Relaxed structures: Sc2In2GaN5

A uniaxial stress strained Sc2In2GaN5 along [0001]. Positive strain is tensile. The atoms and the rest of the lattice relaxed, so that the only stress is the imposed one.

Sc2In2GaN5 (R3m), +1% uniaxial strain along [0001], relaxed in PBEsol:
{"group": "R3m", "cell": {"a": 3.181, "c": 39.094}, "sites": [["Ga", "3a", 0, 0, 0.3978], ["In", "3a", 0, 0, 0.2013], ["In", "3a", 0, 0, 0.7973], ["N", "3a", 0, 0, 0.0943], ["N", "3a", 0, 0, 0.3019], ["N", "3a", 0, 0, 0.4992], ["N", "3a", 0, 0, 0.7008], ["N", "3a", 0, 0, 0.9033], ["Sc", "3a", 0, 0, 0.002], ["Sc", "3a", 0, 0, 0.6021]]}

Sc2In2GaN5 (R3m), +2% uniaxial strain along [0001], relaxed in PBEsol:
{"group": "R3m", "cell": {"a": 3.176, "c": 39.481}, "sites": [["Ga", "3a", 0, 0, 0.3978], ["In", "3a", 0, 0, 0.2013], ["In", "3a", 0, 0, 0.7973], ["N", "3a", 0, 0, 0.0943], ["N", "3a", 0, 0, 0.3019], ["N", "3a", 0, 0, 0.4992], ["N", "3a", 0, 0, 0.7008], ["N", "3a", 0, 0, 0.9033], ["Sc", "3a", 0, 0, 0.0019], ["Sc", "3a", 0, 0, 0.6021]]}

Sc2In2GaN5 (R3m), +3% uniaxial strain along [0001], relaxed in PBEsol:
{"group": "R3m", "cell": {"a": 3.17, "c": 39.868}, "sites": [["Ga", "3a", 0, 0, 0.3978], ["In", "3a", 0, 0, 0.2013], ["In", "3a", 0, 0, 0.7973], ["N", "3a", 0, 0, 0.0943], ["N", "3a", 0, 0, 0.3019], ["N", "3a", 0, 0, 0.4992], ["N", "3a", 0, 0, 0.7008], ["N", "3a", 0, 0, 0.9034], ["Sc", "3a", 0, 0, 0.0019], ["Sc", "3a", 0, 0, 0.6021]]}

Sc2In2GaN5 (R3m), +3% uniaxial strain along [0001], other dimensions held, relaxed in PBEsol:
{"group": "R3m", "cell": {"a": 3.187, "c": 39.868}, "sites": [["Ga", "3a", 0, 0, 0.3978], ["In", "3a", 0, 0, 0.2013], ["In", "3a", 0, 0, 0.7974], ["N", "3a", 0, 0, 0.0943], ["N", "3a", 0, 0, 0.3019], ["N", "3a", 0, 0, 0.4993], ["N", "3a", 0, 0, 0.7007], ["N", "3a", 0, 0, 0.9034], ["Sc", "3a", 0, 0, 0.0019], ["Sc", "3a", 0, 0, 0.6021]]}
